Relaxed structures: Eu2AgCuP2

In Eu2AgCuP2, every P atom was replaced by As or Sb. Each began in the structure of Eu2AgCuP2, and the atoms and the lattice relaxed within its symmetry.

Eu2AgCuAs2 (P-6m2), held on the lattice of Eu2AgCuP2, spin-polarized, relaxed in PBEsol (VASP):
{"group": "P-6m2", "cell": {"a": 4.157, "c": 7.914}, "sites": [["Ag", "1c", "1/3", "2/3", 0], ["As", "1a", 0, 0, 0], ["As", "1d", "1/3", "2/3", 0.5], ["Cu", "1b", 0, 0, 0.5], ["Eu", "2i", "2/3", "1/3", 0.256]]}
